Relaxed structures: Cs2AuInCl6

In Cs2AuInCl6 at 4 GPa, every In atom was replaced by Al or Ga. Each began in the structure of Cs2AuInCl6, and the atoms and the lattice relaxed at 4 GPa within its symmetry.

Cs2AuAlCl6 (Pmn21), at 4 GPa, relaxed in PBE (VASP):
{"group": "Pmn2_1", "cell": {"a": 3.708, "b": 9.338, "c": 14.865}, "sites": [["Al", "2a", 0, 0.3887, 0.4494], ["Au", "2a", 0, 0.0238, 0.0819], ["Cl", "2a", 0, 0.0561, 0.2378], ["Cl", "2a", 0, 0.3159, 0.5902], ["Cl", "2a", 0, 0.4402, 0.9859], ["Cl", "2a", 0, 0.4912, 0.312], ["Cl", "2a", 0, 0.7582, 0.9081], ["Cl", "2a", 0, 0.9348, 0.4682], ["Cs", "2a", 0, 0.2065, 0.8058], ["Cs", "2a", 0, 0.6776, 0.6607]]}

Cs2AuGaCl6 (Pmn21), at 4 GPa, relaxed in PBE (VASP):
{"group": "Pmn2_1", "cell": {"a": 3.799, "b": 9.297, "c": 14.791}, "sites": [["Au", "2a", 0, 0.0235, 0.0804], ["Cl", "2a", 0, 0.0569, 0.2373], ["Cl", "2a", 0, 0.3125, 0.5919], ["Cl", "2a", 0, 0.4352, 0.9877], ["Cl", "2a", 0, 0.4975, 0.3095], ["Cl", "2a", 0, 0.7611, 0.9044], ["Cl", "2a", 0, 0.9399, 0.4701], ["Cs", "2a", 0, 0.2009, 0.8091], ["Cs", "2a", 0, 0.6782, 0.661], ["Ga", "2a", 0, 0.3878, 0.4485]]}
